Relaxed structures: WS2

Biaxial strain was applied to a sheet of WS2 in its plane. Positive strain is tensile. Only the atoms relaxed in the strained cells.

A sheet of WS2, -2% biaxial strain in its plane, relaxed in PBE (VASP):
6
Lattice="0 3.1367 0 -5.6077 0 0 0 0 16.7201" pbc="T T F"
S -4.865 0 6.598
S -2.02 1.568 6.989
W -5.5 1.568 8.296
W -3.255 0 8.424
S -1.128 0 9.731
S -3.89 1.568 10.122

A sheet of WS2, -1% biaxial strain in its plane, relaxed in PBE (VASP):
6
Lattice="0 3.1687 0 -5.665 0 0 0 0 16.7201" pbc="T T F"
S -4.915 0 6.606
S -2.042 1.584 7.012
W -5.549 1.584 8.294
W -3.296 0 8.427
S -1.137 0 9.708
S -3.929 1.584 10.114

A sheet of WS2, +1% biaxial strain in its plane, relaxed in PBE (VASP):
6
Lattice="0 3.2328 0 -5.7794 0 0 0 0 16.7201" pbc="T T F"
S -5.014 0 6.624
S -2.088 1.616 7.052
W -5.651 1.616 8.291
W -3.372 0 8.429
S -1.156 0 9.668
S -4.009 1.616 10.096

A sheet of WS2, +2% biaxial strain in its plane, relaxed in PBE (VASP):
6
Lattice="0 3.2648 0 -5.8366 0 0 0 0 16.7201" pbc="T T F"
S -5.067 0 6.638
S -2.116 1.632 7.074
W -5.706 1.632 8.291
W -3.406 0 8.429
S -1.16 0 9.646
S -4.046 1.632 10.082
